Relaxed structures: Ta3Nb4Co6

Films of Ta3Nb4Co6 with (10-11) faces were cut to different thicknesses. Each has the bulk's composition, and bare surfaces. Indices refer to the conventional cell of the ordered crystal (R-3m). The in-plane lattice was held at the bulk's, and all atoms relaxed.

The (10-11) surface of Ta3Nb4Co6 (R-3m), 4.2 Å film, spin-polarized, relaxed in PBEsol:
13
Lattice="9.037 0 0 -1.3402 4.7357 0 0 0 16.787" pbc="T T F"
Co 5.849 1.655 6.675
Nb 4.397 3.802 6.726
Nb 7.003 4.539 7.089
Ta 3.687 1.044 7.795
Co 1.094 1.541 8.089
Co 0.399 3.997 8.089
Ta 7.697 2.178 8.393
Co 5.958 0.36 8.698
Co 5.263 2.816 8.698
Ta 2.669 3.313 8.992
Nb 7.05 4.553 9.698
Nb 1.96 0.555 10.061
Co 0.507 2.701 10.112

The (10-11) surface of Ta3Nb4Co6 (R-3m), 4.2 Å film, spin-polarized, relaxed in r2SCAN (doubtful):
13
Lattice="9.0677 -0.0087 0 -1.3493 4.7679 0 0 0 16.787" pbc="T T F"
Co 5.965 1.688 6.657
Nb 4.321 3.798 6.722
Nb 6.94 4.539 7.071
Ta 3.737 1.058 7.759
Co 1.129 1.575 7.958
Co 0.437 4.018 7.958
Ta 7.721 2.185 8.393
Co 5.937 0.361 8.829
Co 5.245 2.804 8.829
Ta 2.637 3.321 9.028
Nb 7.153 4.599 9.716
Nb 2.053 0.581 10.065
Co 0.409 2.691 10.13

The (10-11) surface of Ta3Nb4Co6 (R-3m), 8.4 Å film, relaxed in PBEsol:
26
Lattice="9.037 0 0 -1.3402 4.7357 0 0 0 20.9921" pbc="T T F"
Co 5.776 1.635 6.729
Nb 4.347 3.788 6.75
Nb 6.871 4.502 7.054
Ta 3.603 1.02 7.763
Co 1.096 1.535 8.095
Co 0.397 4.002 8.095
Ta 7.714 2.183 8.249
Co 6.022 0.394 8.797
Co 5.336 2.82 8.797
Ta 2.711 3.325 9.113
Nb 7.091 4.564 9.829
Co 0.318 2.647 10.125
Nb 1.954 0.553 10.294
Nb 4.402 1.246 10.698
Co 4.699 3.887 10.868
Nb 6.963 1.97 11.163
Ta 2.306 3.21 11.88
Co 0.335 1.405 12.195
Co -0.319 3.715 12.195
Ta 6.34 4.352 12.743
Co 5.261 0.264 12.898
Co 4.619 2.532 12.898
Ta 2.754 0.779 13.229
Nb 7.183 2.033 13.938
Nb 0.669 2.747 14.242
Co 0.58 0.164 14.264

The (10-11) surface of Ta3Nb4Co6 (R-3m), 8.4 Å film, relaxed in r2SCAN:
26
Lattice="9.0677 -0.0087 0 -1.3493 4.7679 0 0 0 20.9921" pbc="T T F"
Co 5.78 1.636 6.7
Nb 4.377 3.814 6.721
Nb 6.915 4.532 7.025
Ta 3.625 1.026 7.748
Co 1.102 1.542 8.088
Co 0.397 4.032 8.088
Ta 7.735 2.189 8.246
Co 6.04 0.387 8.779
Co 5.347 2.836 8.779
Ta 2.705 3.34 9.099
Nb 7.105 4.586 9.821
Co 0.317 2.665 10.128
Nb 1.961 0.555 10.294
Nb 4.416 1.25 10.698
Co 4.71 3.908 10.864
Nb 6.99 1.978 11.171
Ta 2.322 3.232 11.893
Co 0.336 1.418 12.213
Co -0.32 3.737 12.213
Ta 6.36 4.375 12.746
Co 5.275 0.263 12.905
Co 4.63 2.54 12.905
Ta 2.751 0.779 13.245
Nb 7.18 2.032 13.967
Co 0.596 0.169 14.292
Nb 0.65 2.759 14.271

The (10-11) surface of Ta3Nb4Co6 (R-3m), 12.6 Å film, relaxed in PBEsol:
39
Lattice="9.037 0 0 -1.3402 4.7357 0 0 0 25.1973" pbc="T T F"
Co 5.745 1.626 6.716
Nb 4.294 3.773 6.757
Nb 6.843 4.494 7.038
Ta 3.596 1.018 7.777
Co 1.093 1.533 8.109
Co 0.394 4.003 8.109
Ta 7.703 2.18 8.216
Co 6.003 0.394 8.795
Co 5.319 2.81 8.795
Ta 2.694 3.32 9.12
Nb 7.117 4.572 9.777
Co 0.302 2.643 10.136
Nb 1.963 0.556 10.328
Nb 4.393 1.243 10.744
Co 4.665 3.878 10.847
Nb 6.956 1.969 11.088
Ta 2.275 3.201 11.897
Co 0.331 1.401 12.212
Co -0.324 3.715 12.212
Ta 6.357 4.356 12.599
Co 5.34 0.262 12.986
Co 4.686 2.576 12.986
Ta 2.741 0.776 13.3
Nb 7.097 2.009 14.109
Co 0.352 0.1 14.35
Nb 0.623 2.734 14.453
Nb 3.053 3.421 14.869
Co 4.714 1.334 15.061
Nb 5.596 4.141 15.42
Ta 2.322 0.657 16.077
Co -0.303 1.167 16.402
Co -0.987 3.583 16.402
Ta 6.35 1.797 16.982
Co 3.923 2.444 17.088
Co 3.282 4.71 17.088
Ta 1.421 2.96 17.421
Nb 5.871 4.219 18.159
Nb 0.722 0.204 18.44
Co 8.308 2.351 18.482

The (10-11) surface of Ta3Nb4Co6 (R-3m), 12.6 Å film, relaxed in r2SCAN:
39
Lattice="9.0677 -0.0087 0 -1.3493 4.7679 0 0 0 25.1973" pbc="T T F"
Co 5.749 1.627 6.674
Nb 4.319 3.797 6.715
Nb 6.881 4.522 6.991
Ta 3.615 1.023 7.747
Co 1.101 1.539 8.09
Co 0.395 4.034 8.09
Ta 7.726 2.187 8.193
Co 6.021 0.387 8.765
Co 5.331 2.825 8.765
Ta 2.694 3.337 9.097
Nb 7.129 4.592 9.749
Co 0.302 2.66 10.124
Nb 1.968 0.557 10.318
Nb 4.406 1.247 10.734
Co 4.682 3.9 10.832
Nb 6.981 1.976 11.077
Ta 2.286 3.222 11.895
Co 0.328 1.411 12.211
Co -0.331 3.738 12.211
Ta 6.374 4.379 12.599
Co 5.361 0.26 12.986
Co 4.702 2.588 12.986
Ta 2.744 0.777 13.302
Nb 7.116 2.014 14.12
Co 0.348 0.098 14.365
Nb 0.623 2.751 14.463
Nb 3.062 3.441 14.879
Co 4.727 1.338 15.074
Nb 5.619 4.165 15.448
Ta 2.335 0.661 16.1
Co -0.301 1.173 16.432
Co -0.991 3.611 16.432
Ta 6.371 1.803 17.004
Co 3.928 2.46 17.107
Co 3.285 4.732 17.107
Ta 1.414 2.975 17.45
Nb 5.867 4.235 18.207
Nb 0.711 0.201 18.482
Co 8.349 2.363 18.523
